Ti8ZnC4 (I4/m)

This crystal was derived from Ti8GaC4 (I4/m) by replacing Ga by Zn.

Method
VASP relaxed the cell in r2SCAN, with PBE PAW potentials (C, Ti_sv, Zn), a 520 eV cutoff, Gaussian smearing of 0.1 eV. A copy was also relaxed with PBEsol (GPAW) and the machine-learned potential PET-OMAD-S.

Computing times, on virtual CPUs of a shared Intel Xeon server
Method | k-points | One run
r2SCAN (VASP) | 11×11×11 | not given
PBEsol (GPAW) | 11×11×11 | 14 min on 8 CPUs
mBEEF (VASP) | 11×11×11 | not given
PET-OMAD-S | n/a | under 1 s on 1 CPU
One run is the wall time to compute the 13-atom cell from scratch, at fixed geometry with those k-points, plus any analysis of its bands, orbitals and charges, which differs between methods.

The formation energy's elemental references include diamond-cubic C. The density of states is a broadened average over interpolated bands, and can be 20% or more from the value at the Fermi level itself. A review of the runs doubts the density of states, as the average over energy may be far from the value at the Fermi level itself, and can even change the other way.

Structure
data_Ti8ZnC4
_symmetry_space_group_name_H-M 'I4/m'
_symmetry_Int_Tables_number 87
_cell_length_a 10.574
_cell_length_b 10.574
_cell_length_c 3.115
_cell_angle_alpha 90
_cell_angle_beta 90
_cell_angle_gamma 90
loop_
_atom_site_label
_atom_site_fract_x
_atom_site_fract_y
_atom_site_fract_z
C1 0.3225 0.1541 0
Ti1 0.0428 0.3419 0
Ti2 0.3132 0.3527 0
Zn1 0 0 0

Properties
Method | Formation energy (eV/atom) | Volume per atom (Å³) | Density of states within 0.4 eV of E_F (states/eV per atom)
r2SCAN | −0.735 | 13.40 | 0.63
PBEsol | −0.658 | 13.05 | 0.70
PET-OMAD-S | −0.680 | 13.02 | n/a

It has no band gap in r2SCAN, and the states at the Fermi level are mainly Ti d.

Stability
At 0 K, PET-OMAD-S finds it unstable against strain.